Relaxed structures: CsCdCl3

In CsCdCl3, every Cs atom was replaced by K, Rb or Tl. Each began in the structure of CsCdCl3, and the atoms and the lattice relaxed within its symmetry.

TlCdCl3 (Pm-3m), unstable to distortion according to a learned potential, relaxed in PBE (GPAW):
{"group": "Pm-3m", "cell": {"a": 5.239}, "sites": [["Cd", "1b", 0.5, 0.5, 0.5], ["Cl", "3c", 0, 0.5, 0.5], ["Tl", "1a", 0, 0, 0]]}
